Relaxed structures: ScPdCuSn

Films of ScPdCuSn with (110) faces were cut to different thicknesses. Each has the bulk's composition, and bare surfaces. The in-plane lattice was held at the bulk's, and all atoms relaxed.

ScPdCuSn (F-43m), relaxed in PBEsol:
{"group": "F-43m", "cell": {"a": 6.42}, "sites": [["Cu", "4d", 0.25, 0.25, 0.75], ["Pd", "4c", 0.25, 0.25, 0.25], ["Sc", "4a", 0, 0, 0], ["Sn", "4b", 0, 0, 0.5]]}

The (110) surface of ScPdCuSn (F-43m), 4.5 Å film, relaxed in r2SCAN:
8
Lattice="6.4647 0 0 0 4.5712 0 0 0 15.2699" pbc="T T F"
Sn 0.016 2.286 6.391
Sc 3.196 2.286 6.437
Pd 4.867 0 6.649
Cu 1.617 0 6.689
Pd 1.635 2.286 8.621
Cu 4.85 2.286 8.581
Sc 6.429 0 8.833
Sn 3.248 0 8.879

The (110) surface of ScPdCuSn (F-43m), 4.5 Å film, relaxed in PBEsol:
8
Lattice="6.4199 0 0 0 4.5395 0 0 0 15.2699" pbc="T T F"
Sn 0.012 2.27 6.384
Sc 3.177 2.27 6.429
Cu 1.602 0 6.71
Pd 4.839 0 6.67
Pd 1.629 2.27 8.6
Cu 4.812 2.27 8.56
Sc 6.387 0 8.84
Sn 3.222 0 8.886

The (110) surface of ScPdCuSn (F-43m), 6.8 Å film, relaxed in r2SCAN:
12
Lattice="6.4647 0 0 0 4.5712 0 0 0 17.5398" pbc="T T F"
Sn 0.027 2.286 6.4
Cu 1.553 0 6.497
Sc 3.234 2.286 6.503
Pd 4.843 0 6.607
Sn 3.207 0 8.77
Sc 6.46 0 8.77
Pd 1.658 2.286 8.77
Cu 4.917 2.286 8.77
Pd 4.843 0 10.933
Cu 1.553 0 11.043
Sc 3.234 2.286 11.037
Sn 0.027 2.286 11.14

The (110) surface of ScPdCuSn (F-43m), 6.8 Å film, relaxed in PBEsol:
12
Lattice="6.4199 0 0 0 4.5395 0 0 0 17.5398" pbc="T T F"
Sn 0.021 2.27 6.417
Cu 1.548 0 6.52
Sc 3.213 2.27 6.517
Pd 4.816 0 6.613
Sn 3.188 0 8.77
Sc 6.413 0 8.77
Pd 1.637 2.27 8.77
Cu 4.875 2.27 8.77
Pd 4.816 0 10.926
Cu 1.548 0 11.02
Sc 3.213 2.27 11.023
Sn 0.021 2.27 11.123

The (110) surface of ScPdCuSn (F-43m), 9.1 Å film, relaxed in r2SCAN:
16
Lattice="6.4647 0 0 0 4.5712 0 0 0 19.8097" pbc="T T F"
Sn 0.066 2.286 5.966
Sc 3.24 2.286 6.465
Cu 1.321 0 6.751
Pd 5.031 0 6.758
Cu 5.134 2.286 8.354
Pd 1.435 2.286 8.538
Sn 3.193 0 8.706
Sc 6.438 0 9.109
Sc 3.206 2.286 10.701
Sn 6.426 2.286 11.103
Pd 4.667 0 11.271
Cu 1.902 0 11.455
Pd 1.799 2.286 13.052
Cu 4.554 2.286 13.059
Sc 0.008 0 13.345
Sn 3.298 0 13.844

The (110) surface of ScPdCuSn (F-43m), 9.1 Å film, relaxed in PBEsol:
16
Lattice="6.4199 0 0 0 4.5395 0 0 0 19.8097" pbc="T T F"
Sn 0.057 2.27 6.02
Sc 3.22 2.27 6.487
Cu 1.332 0 6.766
Pd 4.985 0 6.77
Cu 5.08 2.27 8.391
Pd 1.437 2.27 8.548
Sn 3.174 0 8.731
Sc 6.395 0 9.1
Sc 3.185 2.27 10.71
Sn 6.384 2.27 11.078
Pd 4.647 0 11.261
Cu 1.87 0 11.418
Pd 1.776 2.27 13.04
Cu 4.542 2.27 13.044
Sc 0.01 0 13.323
Sn 3.267 0 13.79
